Relaxed structures: AgNiO2

The outermost plane of Ag on both faces of a (001) film of AgNiO2 was replaced by Na, Cu or Au. The film has 12 atoms in its cell. They relaxed, at the in-plane lattice that an earlier step gave it.

A (001) film of AgNiO2, about 7 Å thick (on the ordered crystal's own axes), spin-polarized, relaxed in PBEsol:
12
Lattice="2.8861 0 0 -1.443 6.2487 0 0 0 19.1208" pbc="T T F"
O 0.763 3.548 6.681
Ag 1.38 5.545 6.978
Ni 2.167 2.47 7.173
O 0.657 1.249 7.522
O 2.083 2.675 9.166
Ni 0.722 1.498 9.56
Ag 1.443 4.622 9.56
O 2.246 0.32 9.955
O 0.786 1.746 11.599
Ni 2.163 0.525 11.947
Ag 1.506 3.699 12.143
O -0.763 5.696 12.44

A (001) film of AgNiO2, about 7 Å thick (on the ordered crystal's own axes), spin-polarized, relaxed in r2SCAN:
12
Lattice="2.8861 0 0 -1.443 6.2487 0 0 0 19.1208" pbc="T T F"
O 0.743 3.505 6.656
Ag 1.384 5.503 6.919
Ni 2.155 2.416 7.15
O 0.666 1.198 7.475
O 2.099 2.667 9.138
Ni 0.722 1.498 9.56
Ag 1.443 4.622 9.56
O 2.23 0.328 9.983
O 0.777 1.797 11.646
Ni 2.174 0.579 11.971
Ag 1.502 3.741 12.202
O -0.743 5.739 12.464

A (001) film of AgNiO2, about 7 Å thick (on the ordered crystal's own axes), with Na for the outermost Ag, spin-polarized, relaxed in PBEsol:
12
Lattice="2.8861 0 0 -1.443 6.2487 0 0 0 18.759" pbc="T T F"
O 0.731 4.227 6.656
Na 2.117 0.219 6.829
Ni -0.714 3.178 7.101
O 0.725 2.013 7.475
O 2.195 0.332 9.028
Ni 0.722 1.498 9.379
Ag 1.443 4.622 9.379
O 2.134 2.663 9.731
O 0.718 0.982 11.284
Ni 0.714 6.066 11.658
Na 2.212 2.776 11.93
O -0.731 5.016 12.103

A (001) film of AgNiO2, about 7 Å thick (on the ordered crystal's own axes), with Na for the outermost Ag, spin-polarized, relaxed in r2SCAN (doubtful):
12
Lattice="2.8861 0 0 -1.443 6.2487 0 0 0 18.759" pbc="T T F"
O 0.837 4.26 6.589
Na 2.15 0.224 6.825
Ni -0.668 3.157 6.893
O 0.745 1.982 7.169
O 2.192 0.325 9.062
Ni 0.722 1.498 9.379
Ag 1.443 4.622 9.379
O 2.138 2.67 9.697
O 0.698 1.013 11.59
Na 2.179 2.771 11.934
Ni 0.668 6.087 11.866
O -0.837 4.984 12.17

A (001) film of AgNiO2, about 7 Å thick (on the ordered crystal's own axes), with Cu for the outermost Ag, spin-polarized, relaxed in PBEsol:
12
Lattice="2.8861 0 0 -1.443 6.2487 0 0 0 18.759" pbc="T T F"
O 0.957 3.896 6.772
Cu 1.46 5.704 7.009
Ni -0.587 2.66 7.084
O 0.645 1.229 7.351
O 2.121 2.661 9.012
Ni 0.722 1.498 9.379
Ag 1.443 4.622 9.379
O 2.208 0.334 9.747
O 0.798 1.766 11.408
Ni 2.03 0.335 11.675
Cu 1.426 3.54 11.75
O -0.957 5.348 11.987

A (001) film of AgNiO2, about 7 Å thick (on the ordered crystal's own axes), with Cu for the outermost Ag, spin-polarized, relaxed in r2SCAN:
12
Lattice="2.8861 0 0 -1.443 6.2487 0 0 0 18.759" pbc="T T F"
O 0.888 3.872 6.763
Cu 1.452 5.672 6.927
Ni 2.228 2.594 7.035
O 0.646 1.21 7.202
O 2.139 2.652 8.982
Ni 0.722 1.498 9.379
Ag 1.443 4.622 9.379
O 2.19 0.343 9.777
O 0.797 1.785 11.557
Ni 2.101 0.401 11.724
Cu 1.434 3.572 11.832
O -0.888 5.372 11.996

A (001) film of AgNiO2, about 7 Å thick (on the ordered crystal's own axes), with Au for the outermost Ag, spin-polarized, relaxed in PBEsol:
12
Lattice="2.8861 0 0 -1.443 6.2487 0 0 0 18.759" pbc="T T F"
O 0.873 3.54 6.462
Au 1.444 5.486 6.787
Ni 2.219 2.424 6.948
O 0.645 1.161 7.255
O 2.116 2.634 8.907
Ni 0.722 1.498 9.379
Ag 1.443 4.622 9.379
O 2.213 0.361 9.852
O 0.798 1.834 11.504
Ni 2.111 0.571 11.811
Au 1.442 3.758 11.972
O -0.873 5.704 12.297

A (001) film of AgNiO2, about 7 Å thick (on the ordered crystal's own axes), with Au for the outermost Ag, spin-polarized, relaxed in r2SCAN:
12
Lattice="2.8861 0 0 -1.443 6.2487 0 0 0 18.759" pbc="T T F"
O 0.861 3.53 6.44
Au 1.45 5.471 6.746
Ni 2.214 2.403 6.934
O 0.662 1.138 7.23
O 2.134 2.638 8.897
Ni 0.722 1.498 9.379
Ag 1.443 4.622 9.379
O 2.195 0.357 9.862
O 0.781 1.857 11.529
Ni 2.115 0.592 11.825
Au 1.436 3.772 12.013
O -0.861 5.714 12.319
